V6Ni7Si16 (Fm-3m)

The starting structure is that of Ti6Co7Al16 (Fm-3m), with Ti replaced by V, Co replaced by Ni, and Al replaced by Si.

VASP relaxed the atoms and the lattice in PBE, with PBE PAW potentials (Si, V_pv, Ni_pv), a 520 eV cutoff, Gaussian smearing of 0.1 eV and 4×4×4 k-points along the computed cell's own vectors. The spins are collinear and spin–orbit coupling is left out, so no moment has an orbital part. An atom's moment is the part within a sphere round it, so the atoms' moments needn't add up to the cell's.

Computing times, on virtual CPUs of a shared server
Method | k-points | Work | Runs | Total CPU time
PBE (VASP) | 4×4×4 | 1 cell of 29 atoms, relaxed | 5 | 3 h
A total includes any relaxation, mostly from another method's geometry, and further runs for band edges, spin states, other properties or references, whose cells and meshes can differ.

A machine-learned potential finds that the relaxed structure, once disturbed, distorts and gains about 9 meV per atom or more. The PBE formation energy is against the pure elements, each relaxed by the same method, and has no fitted corrections. In a test on known compounds, such values lay typically 0.05 eV per atom from measured enthalpies, and over 0.18 in one case of ten. It doesn't show whether the crystal is stable against other compounds.

Property | Method and value
Net spin moment of the 29-atom cell | PBE gives 0.00 μB
Formation energy | PBE gives −0.216 eV/atom
Volume | PBE gives 12.39 Å³ per atom

In PBE the state given has no atom with a moment of 0.1 μB or more, and no gap or one of under 0.1 eV. Its spins started with sizes of 2.5 μB on V and 1.5 μB on Ni. The crystal was first relaxed from a start with parallel spins, and two other patterns of signs were then tried at that geometry. Both ended with much the same moments as the first. An order that wasn't tried may lie lower. The relaxation kept the symmetry of the atoms and their starting spins. Any distortions of under 0.02 Å were then averaged out.

The crystal is cubic (Fm-3m). Its 29-atom cell in POSCAR format:
V6Ni7Si16
1.0
0 5.6432 5.6432
5.6432 0 5.6432
5.6432 5.6432 0
Si V Ni
16 6 7
Direct
0.8802 0.8802 0.3594
0.8802 0.3594 0.8802
0.3594 0.8802 0.8802
0.8802 0.8802 0.8802
0.1198 0.1198 0.6406
0.1198 0.6406 0.1198
0.6406 0.1198 0.1198
0.1198 0.1198 0.1198
0.6522 0.6522 0.0434
0.6522 0.0434 0.6522
0.0434 0.6522 0.6522
0.6522 0.6522 0.6522
0.3478 0.3478 0.9566
0.3478 0.9566 0.3478
0.9566 0.3478 0.3478
0.3478 0.3478 0.3478
0.7114 0.7114 0.2886
0.2886 0.7114 0.2886
0.7114 0.2886 0.2886
0.2886 0.2886 0.7114
0.7114 0.2886 0.7114
0.2886 0.7114 0.7114
0 0 0
0 0 0.5
0.5 0 0.5
0 0.5 0.5
0.5 0.5 0
0 0.5 0
0.5 0 0

Spin moments in μB, in the same order of atoms:
PBE: 0.00 0.00 0.00 0.00 0.00 0.00 0.00 0.00 0.00 0.00 0.00 0.00 0.00 0.00 0.00 0.00 0.00 0.00 0.00 0.00 0.00 0.00 0.00 0.00 0.00 0.00 0.00 0.00 0.00